Relaxed structures: Ti3Nb2C2N3

In Ti3Nb2C2N3, one N atom in 15 (next to 2 Nb and 4 Ti) was replaced by B, O or P. All runs used one cell of 50 atoms, in which the atoms and the lattice relaxed.

Ti3Nb2C2N3 (I4/mmm), relaxed in PBEsol:
{"group": "I4/mmm", "cell": {"a": 3.051, "c": 21.588}, "sites": [["C", "4e", 0, 0, 0.2006], ["N", "2a", 0, 0, 0], ["N", "4e", 0, 0, 0.3997], ["Nb", "4e", 0, 0, 0.1012], ["Ti", "2b", 0, 0, 0.5], ["Ti", "4e", 0, 0, 0.2985]]}

Ti3Nb2C2N3 (I4/mmm), relaxed in r2SCAN+D3(BJ)-ATM:
{"group": "I4/mmm", "cell": {"a": 3.067, "c": 21.69}, "sites": [["C", "4e", 0, 0, 0.2005], ["N", "2a", 0, 0, 0], ["N", "4e", 0, 0, 0.3998], ["Nb", "4e", 0, 0, 0.1016], ["Ti", "2b", 0, 0, 0.5], ["Ti", "4e", 0, 0, 0.2981]]}

B substituting for N (next to 2 Nb and 4 Ti) in Ti3Nb2C2N3 (I4/mmm), 1 in 15, relaxed in r2SCAN:
{"group": "I4/m", "cell": {"a": 6.885, "c": 21.78}, "sites": [["B", "2a", 0, 0, 0], ["C", "4e", 0, 0, 0.2012], ["C", "16i", 0.1003, 0.3, 0.2995], ["N", "4e", 0, 0, 0.3997], ["N", "8h", 0.1002, 0.297, 0.5], ["N", "16i", 0.1004, 0.3019, 0.1003], ["Nb", "4e", 0, 0, 0.0996], ["Nb", "16i", 0.1003, 0.2999, 0.3975], ["Ti", "2b", 0, 0, 0.5], ["Ti", "4e", 0, 0, 0.2987], ["Ti", "8h", 0.0951, 0.2997, 0], ["Ti", "16i", 0.0993, 0.2991, 0.2021]]}

B substituting for N (next to 2 Nb and 4 Ti) in Ti3Nb2C2N3 (I4/mmm), 1 in 15, relaxed in PBEsol:
{"group": "I4/m", "cell": {"a": 6.835, "c": 21.626}, "sites": [["B", "2a", 0, 0, 0], ["C", "4e", 0, 0, 0.2015], ["C", "16i", 0.1002, 0.3, 0.2994], ["N", "4e", 0, 0, 0.3997], ["N", "8h", 0.1011, 0.2974, 0.5], ["N", "16i", 0.1004, 0.3009, 0.1004], ["Nb", "4e", 0, 0, 0.1008], ["Nb", "16i", 0.0997, 0.3002, 0.3983], ["Ti", "2b", 0, 0, 0.5], ["Ti", "4e", 0, 0, 0.299], ["Ti", "8h", 0.0975, 0.3027, 0], ["Ti", "16i", 0.0996, 0.2996, 0.2016]]}

B substituting for N (next to 2 Nb and 4 Ti) in Ti3Nb2C2N3 (I4/mmm), 1 in 15, relaxed in r2SCAN+D3(BJ)-ATM:
{"group": "I4/m", "cell": {"a": 6.871, "c": 21.731}, "sites": [["B", "2a", 0, 0, 0], ["C", "4e", 0, 0, 0.2012], ["C", "16i", 0.1002, 0.3, 0.2995], ["N", "4e", 0, 0, 0.3997], ["N", "8h", 0.1002, 0.297, 0.5], ["N", "16i", 0.1004, 0.3018, 0.1003], ["Nb", "4e", 0, 0, 0.0997], ["Nb", "16i", 0.1003, 0.2998, 0.3976], ["Ti", "2b", 0, 0, 0.5], ["Ti", "4e", 0, 0, 0.2987], ["Ti", "8h", 0.0951, 0.2999, 0], ["Ti", "16i", 0.0994, 0.2992, 0.202]]}

O substituting for N (next to 2 Nb and 4 Ti) in Ti3Nb2C2N3 (I4/mmm), 1 in 15, relaxed in r2SCAN:
{"group": "I4/m", "cell": {"a": 6.881, "c": 21.772}, "sites": [["C", "4e", 0, 0, 0.201], ["C", "16i", 0.0999, 0.3004, 0.2996], ["N", "4e", 0, 0, 0.4001], ["N", "8h", 0.1029, 0.3029, 0.5], ["N", "16i", 0.0992, 0.2967, 0.0996], ["Nb", "4e", 0, 0, 0.1072], ["Nb", "16i", 0.0996, 0.3007, 0.3979], ["O", "2a", 0, 0, 0], ["Ti", "2b", 0, 0, 0.5], ["Ti", "4e", 0, 0, 0.2982], ["Ti", "8h", 0.1189, 0.3165, 0], ["Ti", "16i", 0.1006, 0.3015, 0.2024]]}

O substituting for N (next to 2 Nb and 4 Ti) in Ti3Nb2C2N3 (I4/mmm), 1 in 15, relaxed in PBEsol:
{"group": "I4/m", "cell": {"a": 6.83, "c": 21.617}, "sites": [["C", "4e", 0, 0, 0.2012], ["C", "16i", 0.0999, 0.3002, 0.2994], ["N", "4e", 0, 0, 0.3998], ["N", "8h", 0.1043, 0.302, 0.5], ["N", "16i", 0.1, 0.2973, 0.1], ["Nb", "4e", 0, 0, 0.1063], ["Nb", "16i", 0.0994, 0.3012, 0.3985], ["O", "2a", 0, 0, 0], ["Ti", "2b", 0, 0, 0.5], ["Ti", "4e", 0, 0, 0.2985], ["Ti", "8h", 0.1131, 0.3164, 0], ["Ti", "16i", 0.1005, 0.3012, 0.2018]]}

O substituting for N (next to 2 Nb and 4 Ti) in Ti3Nb2C2N3 (I4/mmm), 1 in 15, relaxed in r2SCAN+D3(BJ)-ATM:
{"group": "I4/m", "cell": {"a": 6.867, "c": 21.721}, "sites": [["C", "4e", 0, 0, 0.201], ["C", "16i", 0.0999, 0.3004, 0.2996], ["N", "4e", 0, 0, 0.4001], ["N", "8h", 0.1032, 0.3029, 0.5], ["N", "16i", 0.0994, 0.2969, 0.0997], ["Nb", "4e", 0, 0, 0.1071], ["Nb", "16i", 0.0998, 0.301, 0.398], ["O", "2a", 0, 0, 0], ["Ti", "2b", 0, 0, 0.5], ["Ti", "4e", 0, 0, 0.2983], ["Ti", "8h", 0.118, 0.3164, 0], ["Ti", "16i", 0.1006, 0.3015, 0.2024]]}

P substituting for N (next to 2 Nb and 4 Ti) in Ti3Nb2C2N3 (I4/mmm), 1 in 15, relaxed in r2SCAN:
{"group": "I4/m", "cell": {"a": 6.92, "c": 21.967}, "sites": [["C", "4e", 0, 0, 0.204], ["C", "16i", 0.1006, 0.3004, 0.2996], ["N", "4e", 0, 0, 0.4003], ["N", "8h", 0.1039, 0.2977, 0.5], ["N", "16i", 0.0983, 0.3026, 0.1015], ["Nb", "4e", 0, 0, 0.1103], ["Nb", "16i", 0.103, 0.2984, 0.3968], ["P", "2a", 0, 0, 0], ["Ti", "2b", 0, 0, 0.5], ["Ti", "4e", 0, 0, 0.299], ["Ti", "8h", 0.1262, 0.3224, 0], ["Ti", "16i", 0.0998, 0.301, 0.2031]]}

P substituting for N (next to 2 Nb and 4 Ti) in Ti3Nb2C2N3 (I4/mmm), 1 in 15, relaxed in PBEsol:
{"group": "I4/m", "cell": {"a": 6.867, "c": 21.799}, "sites": [["C", "4e", 0, 0, 0.2044], ["C", "16i", 0.1005, 0.3004, 0.2995], ["N", "4e", 0, 0, 0.4001], ["N", "8h", 0.1062, 0.2978, 0.5], ["N", "16i", 0.0987, 0.302, 0.1016], ["Nb", "4e", 0, 0, 0.1098], ["Nb", "16i", 0.1021, 0.2985, 0.3977], ["P", "2a", 0, 0, 0], ["Ti", "2b", 0, 0, 0.5], ["Ti", "4e", 0, 0, 0.2996], ["Ti", "8h", 0.1201, 0.3229, 0], ["Ti", "16i", 0.0997, 0.301, 0.2026]]}

P substituting for N (next to 2 Nb and 4 Ti) in Ti3Nb2C2N3 (I4/mmm), 1 in 15, relaxed in r2SCAN+D3(BJ)-ATM:
{"group": "I4/m", "cell": {"a": 6.905, "c": 21.91}, "sites": [["C", "4e", 0, 0, 0.2041], ["C", "16i", 0.1006, 0.3004, 0.2996], ["N", "4e", 0, 0, 0.4004], ["N", "8h", 0.1043, 0.2979, 0.5], ["N", "16i", 0.0983, 0.3025, 0.1015], ["Nb", "4e", 0, 0, 0.1102], ["Nb", "16i", 0.1029, 0.2984, 0.397], ["P", "2a", 0, 0, 0], ["Ti", "2b", 0, 0, 0.5], ["Ti", "4e", 0, 0, 0.2991], ["Ti", "8h", 0.1251, 0.3224, 0], ["Ti", "16i", 0.0998, 0.301, 0.203]]}
